Hexagonal ErNbInC from first principles

ErNbInC was modelled from ScNbInC (P63mc; itself made from Ti2AlC by substitution) by replacing Sc by Er.

Method
Structure relaxed by PBE in a DFT program. Relaxed separately: the machine-learned potential SevenNet-0 and r2SCAN.

Computing times, on virtual CPUs of a shared Intel Xeon (Granite Rapids) server
Method | k-points | One run
PBE | 13×13×3 | 92 s on 6 CPUs
r2SCAN | 13×13×3 | 99 s on 6 CPUs
SevenNet-0 | n/a | under 1 s on 1 CPU
One run is the wall time to compute the 8-atom cell from scratch, at fixed geometry with those k-points, plus any analysis of its bands, orbitals and charges, which differs between methods.

The density of states is a broadened average over interpolated bands, and can be 20% or more from the value at the Fermi level itself. The formation energy's elemental references include diamond-cubic C. PBE: Without U the 4f levels lie too near the Fermi level. r2SCAN: Without U the 4f levels lie too near the Fermi level. The spins were started parallel, and another order may lie lower.

Structure
The crystal is hexagonal (P63mc). Its primitive cell in POSCAR format:
ErNbInC
1.0
1.6603 -2.8757 0
-3.3206 0 0
0 0 -15.4992
C Er Nb In
2 2 2 2
Direct
0 0 0.9871
0 0 0.4871
0.6667 0.3333 0.0839
0.3333 0.6667 0.5839
0.3333 0.6667 0.9186
0.6667 0.3333 0.4186
0.3333 0.6667 0.2605
0.6667 0.3333 0.7605

Properties
Property | PBE | SevenNet-0 | r2SCAN
Formation energy (eV/atom) | −0.436 | −0.495 | −0.658
Spin moment per atom (μB) | 0.68 | n/a | 0.75
Volume per atom (Å³) | 18.50 | 18.34 | 18.19
Bulk modulus (GPa) | n/a | 116 | n/a
Density of states at E_F (states/eV per atom) | 0.94 | n/a | 0.36

It has no band gap in PBE.

Stability
At 0 K, SevenNet-0 finds no imaginary vibration in a supercell of 32 atoms.